Relaxed structures: SnGeO2

In SnGeO2, every Ge atom was replaced by Cd or Pb. Each began in the structure of SnGeO2, and the atoms and the lattice relaxed within its symmetry.

SnGeO2 (Cmc21), unstable to distortion according to a learned potential, relaxed in rev-vdW-DF2 (VASP):
{"group": "Cmc2_1", "cell": {"a": 4.701, "b": 4.902, "c": 11.452}, "sites": [["Ge", "4a", 0, 0.0059, 0.5069], ["O", "4a", 0, 0.0888, 0.172], ["O", "4a", 0, 0.3857, 0.5481], ["Sn", "4a", 0, 0.4813, 0.7315]]}

SnCdO2 (Cmc21), relaxed in rev-vdW-DF2 (VASP):
{"group": "Cmc2_1", "cell": {"a": 4.572, "b": 4.993, "c": 10.734}, "sites": [["Cd", "4a", 0, 0.2005, 0.9864], ["O", "4a", 0, 0.2554, 0.5404], ["O", "4a", 0, 0.2677, 0.2013], ["Sn", "4a", 0, 0.3117, 0.7303]]}

SnPbO2 (Cmc21), unstable to distortion according to a learned potential, relaxed in rev-vdW-DF2 (VASP):
{"group": "Cmc2_1", "cell": {"a": 4.794, "b": 5.142, "c": 11.835}, "sites": [["O", "4a", 0, 0.1044, 0.1856], ["O", "4a", 0, 0.4142, 0.5514], ["Pb", "4a", 0, 0.0292, 0.9939], ["Sn", "4a", 0, 0.4858, 0.7274]]}

SnCdO2 (Cmc21), held on the lattice of SnGeO2, relaxed in rev-vdW-DF2 (VASP):
{"group": "Cmc2_1", "cell": {"a": 4.7, "b": 4.903, "c": 11.452}, "sites": [["Cd", "4a", 0, 0.2341, 0.992], ["O", "4a", 0, 0.2451, 0.5432], ["O", "4a", 0, 0.2775, 0.1969], ["Sn", "4a", 0, 0.2904, 0.7264]]}
